Relaxed structures: GaAlNAs

Shear strain was applied to GaAlNAs between [001] and [100]. The strain is the decrease of the right angle between them, in hundredths of a radian. Indices refer to the conventional cell of the ordered crystal (Pmm2). On the tetragonal axes of the simpler crystal in which Al and Ga aren't told apart, [001] is of the type <001> and [100] is of the type <100>. Only the atoms relaxed in the strained cells.

GaAlNAs (Pmm2), +1.8% shear strain between [001] and [100], relaxed in PBE (VASP):
{"group": "Pm", "cell": {"a": 3.519, "b": 3.678, "c": 5.125, "beta": 91.03}, "sites": [["Al", "1b", 0.504, 0.5, 0.4373], ["As", "1a", 0.4955, 0, 0.7412], ["Ga", "1a", 0.0001, 0, 0.0587], ["N", "1b", 0.0005, 0.5, 0.2628]]}

GaAlNAs (Pmm2), +3.6% shear strain between [001] and [100], relaxed in PBE (VASP):
{"group": "Pm", "cell": {"a": 3.519, "b": 3.678, "c": 5.125, "beta": 92.06}, "sites": [["Al", "1b", 0.5079, 0.5, 0.4375], ["As", "1a", 0.491, 0, 0.741], ["Ga", "1a", 0.0002, 0, 0.0588], ["N", "1b", 0.0008, 0.5, 0.2628]]}

GaAlNAs (Pmm2), +5.4% shear strain between [001] and [100], relaxed in PBE (VASP):
{"group": "Pm", "cell": {"a": 3.52, "b": 3.678, "c": 5.127, "beta": 93.09}, "sites": [["Al", "1b", 0.5119, 0.5, 0.4377], ["As", "1a", 0.4865, 0, 0.7405], ["Ga", "1a", 0.0003, 0, 0.0591], ["N", "1b", 0.0013, 0.5, 0.2627]]}
